Relaxed structures: TiNbPd8

Hydrostatic pressure was applied to TiNbPd8. The atoms and the lattice relaxed at each pressure.

TiNbPd8 (P4/m), relaxed in r2SCAN:
{"group": "P4/m", "cell": {"a": 6.264, "c": 3.844}, "sites": [["Nb", "1a", 0, 0, 0], ["Pd", "4j", 0.2053, 0.6005, 0], ["Pd", "4k", 0.0991, 0.2987, 0.5], ["Ti", "1d", 0.5, 0.5, 0.5]]}

TiNbPd8 (P4/m), relaxed in HSE06:
{"group": "P4/m", "cell": {"a": 6.281, "c": 3.807}, "sites": [["Nb", "1a", 0, 0, 0], ["Pd", "4j", 0.2068, 0.6007, 0], ["Pd", "4k", 0.0981, 0.2975, 0.5], ["Ti", "1d", 0.5, 0.5, 0.5]]}

TiNbPd8 (P4/m), relaxed in HISS:
{"group": "P4/m", "cell": {"a": 6.299, "c": 3.772}, "sites": [["Nb", "1a", 0, 0, 0], ["Pd", "4j", 0.2077, 0.5999, 0], ["Pd", "4k", 0.0971, 0.2967, 0.5], ["Ti", "1d", 0.5, 0.5, 0.5]]}

TiNbPd8 (P4/m), at 2 GPa, relaxed in r2SCAN:
{"group": "P4/m", "cell": {"a": 6.24, "c": 3.835}, "sites": [["Nb", "1a", 0, 0, 0], ["Pd", "4j", 0.2052, 0.6004, 0], ["Pd", "4k", 0.0992, 0.2989, 0.5], ["Ti", "1d", 0.5, 0.5, 0.5]]}

TiNbPd8 (P4/m), at 2 GPa, relaxed in PBEsol:
{"group": "P4/m", "cell": {"a": 6.181, "c": 3.827}, "sites": [["Nb", "1a", 0, 0, 0], ["Pd", "4j", 0.2043, 0.6003, 0], ["Pd", "4k", 0.0993, 0.2994, 0.5], ["Ti", "1d", 0.5, 0.5, 0.5]]}

TiNbPd8 (P4/m), at 2 GPa, relaxed in HSE06:
{"group": "P4/m", "cell": {"a": 6.255, "c": 3.799}, "sites": [["Nb", "1a", 0, 0, 0], ["Pd", "4j", 0.2065, 0.6006, 0], ["Pd", "4k", 0.0983, 0.2978, 0.5], ["Ti", "1d", 0.5, 0.5, 0.5]]}

TiNbPd8 (P4/m), at 2 GPa, relaxed in HISS:
{"group": "P4/m", "cell": {"a": 6.269, "c": 3.769}, "sites": [["Nb", "1a", 0, 0, 0], ["Pd", "4j", 0.2073, 0.5999, 0], ["Pd", "4k", 0.0975, 0.2971, 0.5], ["Ti", "1d", 0.5, 0.5, 0.5]]}

TiNbPd8 (P4/m), at 4 GPa, relaxed in r2SCAN:
{"group": "P4/m", "cell": {"a": 6.219, "c": 3.824}, "sites": [["Nb", "1a", 0, 0, 0], ["Pd", "4j", 0.205, 0.6003, 0], ["Pd", "4k", 0.0993, 0.2991, 0.5], ["Ti", "1d", 0.5, 0.5, 0.5]]}

TiNbPd8 (P4/m), at 4 GPa, relaxed in PBEsol:
{"group": "P4/m", "cell": {"a": 6.161, "c": 3.816}, "sites": [["Nb", "1a", 0, 0, 0], ["Pd", "4j", 0.2043, 0.6002, 0], ["Pd", "4k", 0.0994, 0.2995, 0.5], ["Ti", "1d", 0.5, 0.5, 0.5]]}

TiNbPd8 (P4/m), at 4 GPa, relaxed in HSE06:
{"group": "P4/m", "cell": {"a": 6.23, "c": 3.793}, "sites": [["Nb", "1a", 0, 0, 0], ["Pd", "4j", 0.2062, 0.6005, 0], ["Pd", "4k", 0.0986, 0.2981, 0.5], ["Ti", "1d", 0.5, 0.5, 0.5]]}

TiNbPd8 (P4/m), at 4 GPa, relaxed in HISS:
{"group": "P4/m", "cell": {"a": 6.247, "c": 3.761}, "sites": [["Nb", "1a", 0, 0, 0], ["Pd", "4j", 0.207, 0.5999, 0], ["Pd", "4k", 0.0978, 0.2974, 0.5], ["Ti", "1d", 0.5, 0.5, 0.5]]}

TiNbPd8 (P4/m), at 6 GPa, relaxed in r2SCAN:
{"group": "P4/m", "cell": {"a": 6.199, "c": 3.814}, "sites": [["Nb", "1a", 0, 0, 0], ["Pd", "4j", 0.2049, 0.6002, 0], ["Pd", "4k", 0.0994, 0.2993, 0.5], ["Ti", "1d", 0.5, 0.5, 0.5]]}

TiNbPd8 (P4/m), at 6 GPa, relaxed in PBEsol:
{"group": "P4/m", "cell": {"a": 6.143, "c": 3.806}, "sites": [["Nb", "1a", 0, 0, 0], ["Pd", "4j", 0.2042, 0.6001, 0], ["Pd", "4k", 0.0995, 0.2996, 0.5], ["Ti", "1d", 0.5, 0.5, 0.5]]}

TiNbPd8 (P4/m), at 6 GPa, relaxed in HSE06:
{"group": "P4/m", "cell": {"a": 6.208, "c": 3.785}, "sites": [["Nb", "1a", 0, 0, 0], ["Pd", "4j", 0.206, 0.6005, 0], ["Pd", "4k", 0.0988, 0.2983, 0.5], ["Ti", "1d", 0.5, 0.5, 0.5]]}

TiNbPd8 (P4/m), at 6 GPa, relaxed in HISS:
{"group": "P4/m", "cell": {"a": 6.223, "c": 3.755}, "sites": [["Nb", "1a", 0, 0, 0], ["Pd", "4j", 0.2067, 0.5999, 0], ["Pd", "4k", 0.098, 0.2977, 0.5], ["Ti", "1d", 0.5, 0.5, 0.5]]}
